Monoclinic Fe4V2O9 from first principles

The starting structure is that of Bi2Fe4O9 (Pbam), with Bi replaced by V.

VASP relaxed the atoms and the lattice in PBE+U, with PBE PAW potentials (O, V_pv, Fe_pv), a 520 eV cutoff, Gaussian smearing of 0.05 eV, U = 3.25 eV on V d, U = 5.3 eV on Fe d and 4×3×4 k-points along the computed cell's own vectors. r2SCAN was run once at that geometry, with no U, from the same starting spins. The spins are collinear and spin–orbit coupling is left out, so no moment has an orbital part. An atom's moment is the part within a sphere round it, so the atoms' moments needn't add up to the cell's. In a test, such moments on V to Ni lay typically 0.2 to 0.4 μB from measured ordered moments. In a test, a search of spin orders like the one below ended with antiparallel spins for three in four known antiferromagnets, and with parallel ones for seven in eight ferromagnets.

Computing times, on virtual CPUs of a shared server
Method | k-points | Work | Runs | Total CPU time
PBE+U (VASP) | 4×3×4 | 1 cell of 30 atoms, relaxed | 15 | 61 h
r2SCAN (VASP) | 4×3×4 | 1 cell of 30 atoms, fixed geometry | 1 | 4.7 h
A total includes any relaxation, mostly from another method's geometry, and further runs for band edges, spin states, other properties or references, whose cells and meshes can differ.

A machine-learned potential finds that the relaxed structure, once disturbed, distorts and gains about 45 meV per atom or more. The atoms moved far, or the cell changed much in shape, as it relaxed. So its bonds may not be those of the starting structure. The relaxed crystal lies within 0.1 Å of the higher symmetry Pbam. In a test of crystals so near a higher symmetry, about one in twenty had stopped over 1 meV per atom short of its minimum. The PBE+U formation energy is against the pure elements, each relaxed by the same method but with no U on V or Fe. It includes the fitted corrections of Wang et al. (2021) that the Materials Project uses: −0.687 eV for each O, −1.700 eV for each V and −2.256 eV for each Fe. In a test on known compounds, such values lay typically 0.05 eV per atom from measured enthalpies, and over 0.18 in one case of ten. It doesn't show whether the crystal is stable against other compounds.

The crystal is monoclinic (P21/c). Its 30-atom cell in JSON:
{"lattice_angstrom": [[6.4684, 0.0, 0.0], [0.0, 8.3778, 0.024], [0.0, 0.0185, 6.467]], "species": ["O", "O", "O", "O", "O", "O", "O", "O", "O", "O", "O", "O", "O", "O", "O", "O", "O", "O", "V", "V", "V", "V", "Fe", "Fe", "Fe", "Fe", "Fe", "Fe", "Fe", "Fe"], "fractional": [[0.5, 0.5, 0.5], [0.0, 0.0, 0.5], [0.9302, 0.2638, 0.2], [0.0697, 0.7343, 0.2022], [0.4302, 0.2362, 0.8], [0.5697, 0.7657, 0.7978], [0.0698, 0.7362, 0.8], [0.9303, 0.2657, 0.7978], [0.5698, 0.7638, 0.2], [0.4303, 0.2343, 0.2022], [0.6233, 0.1161, 0.5046], [0.3767, 0.8839, 0.4954], [0.1233, 0.3839, 0.4954], [0.8767, 0.6161, 0.5046], [0.7073, 0.0226, 0.001], [0.2927, 0.9774, 0.999], [0.2073, 0.4774, 0.999], [0.7927, 0.5226, 0.001], [0.6919, 0.2668, 0.9995], [0.3081, 0.7332, 0.0005], [0.1919, 0.2332, 0.0005], [0.8081, 0.7668, 0.9995], [0.999, 0.5006, 0.2447], [0.499, 0.9994, 0.7553], [0.001, 0.4994, 0.7553], [0.501, 0.0006, 0.2447], [0.9079, 0.1984, 0.4995], [0.0921, 0.8016, 0.5005], [0.4079, 0.3016, 0.5005], [0.5921, 0.6984, 0.4995]]}

Spin moments in μB, in the same order of atoms:
PBE+U: 0.00 0.00 0.00 0.17 0.00 0.17 0.00 −0.17 0.00 −0.17 −0.12 0.12 −0.12 0.12 −0.01 0.01 −0.01 0.01 1.87 −1.87 1.87 −1.87 4.24 4.24 −4.24 −4.24 −4.14 4.14 −4.14 4.14
r2SCAN: 0.00 0.00 0.02 −0.19 0.02 −0.19 −0.02 0.19 −0.02 0.19 0.16 −0.16 0.16 −0.16 0.01 −0.01 0.01 −0.01 −1.77 1.77 −1.77 1.77 −4.02 −4.02 4.02 4.02 3.88 −3.88 3.88 −3.88

Property | Method and value
Net spin moment of the 30-atom cell | PBE+U gives 0.00 μB, r2SCAN gives 0.01 μB
Formation energy | PBE+U gives −1.811 eV/atom
Volume | PBE+U gives 11.68 Å³ per atom

In PBE+U the state given has antiparallel spins that cancel, and a gap at the computed k-points. Its spins started with sizes of 3 μB on V and 5 μB on Fe. The crystal was first relaxed from a start with parallel spins, and two other patterns of signs were then tried at that geometry. The lower lay 110 meV per atom of Fe or V below the first state, so it was relaxed in its turn and is the one given. The first had parallel spins, with a net moment of 48.00 μB for this cell. An order that wasn't tried may lie lower. The relaxation kept the symmetry of the atoms and their starting spins. Any distortions of under 0.02 Å were then averaged out. The crystal started in the space group Pbam and ended in P21/c. That change may belong to this one state at 0 K, and need not be seen in a sample.